Relaxed structures: Li2PdH4

One point defect at a time was put into Li2PdH4: H vacancy; Pd-on-Li antisite; H interstitial. The perfect cell has 28 atoms. Its lattice was held, and the atoms relaxed.

Li2PdH4 (I4/mmm), relaxed in PBEsol (GPAW):
{"group": "I4/mmm", "cell": {"a": 4.78, "c": 5.591}, "sites": [["H", "8h", 0.2424, 0.2424, 0], ["Li", "4d", 0, 0.5, 0.25], ["Pd", "2a", 0, 0, 0]]}

A neutral H vacancy in Li2PdH4 (I4/mmm), 28-atom cell, spin-polarized, relaxed in PBEsol (GPAW):
{"group": "Imm2", "cell": {"a": 6.759, "b": 11.182, "c": 6.759}, "sites": [["H", "2a", 0, 0, 0.232], ["H", "2b", 0, 0.5, 0.2323], ["H", "2b", 0, 0.5, 0.7463], ["H", "4c", 0.2434, 0.5, 0.9907], ["H", "4c", 0.2452, 0, 0.9836], ["H", "4d", 0, 0.2143, 0.7533], ["H", "4d", 0, 0.2544, 0.2707], ["H", "8e", 0.2426, 0.2405, 0.511], ["Li", "8e", 0.2286, 0.3734, 0.2565], ["Li", "8e", 0.25, 0.3752, 0.7407], ["Pd", "2a", 0, 0, 0.9892], ["Pd", "2b", 0, 0.5, 0.9894], ["Pd", "4d", 0, 0.2359, 0.5125]]}

A neutral Pd-on-Li antisite in Li2PdH4 (I4/mmm), 28-atom cell, spin-polarized, relaxed in PBEsol (GPAW):
{"group": "I-42m", "cell": {"a": 6.759, "c": 11.182}, "sites": [["H", "16j", 0.0019, 0.2513, 0.1419], ["H", "16j", 0.01, 0.2353, 0.6017], ["Li", "2a", 0, 0, 0], ["Li", "4c", 0, 0.5, 0], ["Li", "4d", 0, 0.5, 0.25], ["Li", "4e", 0, 0, 0.2505], ["Pd", "2b", 0, 0, 0.5], ["Pd", "8i", 0.246, 0.246, 0.125]]}

A neutral H interstitial in Li2PdH4 (I4/mmm), 28-atom cell, relaxed in PBEsol (GPAW):
29
Lattice="-4.7795 -4.7795 0 -4.7795 4.7795 0 -4.7795 0 -5.591" pbc="T T T"
H -8.582 -3.72 -5.551
H -10.816 -1.174 -5.541
H -8.492 -1.184 -5.544
Pd -4.95 -0.088 -5.544
Pd -9.652 -0.01 -5.544
H -10.826 1.15 -5.544
H -8.479 1.163 -5.547
H -6.055 1.151 -5.545
H -8.49 3.587 -5.545
H -6.139 -1.277 -5.067
Li -9.618 -2.35 -4.148
Li -11.991 0.023 -4.148
Li -7.338 0.239 -4.062
Li -9.402 2.303 -4.062
H -8.294 -3.432 -2.88
Pd -7.117 -2.255 -2.874
H -5.962 -1.1 -2.874
H -5.964 -3.433 -2.808
H -8.295 -1.102 -2.808
H -3.516 -1.103 -2.688
H -5.965 1.346 -2.688
H -8.295 1.347 -2.621
Pd -7.118 2.524 -2.621
H -5.962 3.679 -2.611
Li -2.557 0.237 -1.435
Li -4.625 2.305 -1.435
Li -4.839 -2.35 -1.348
Li -7.212 0.023 -1.348
H -6.142 3.499 -0.399
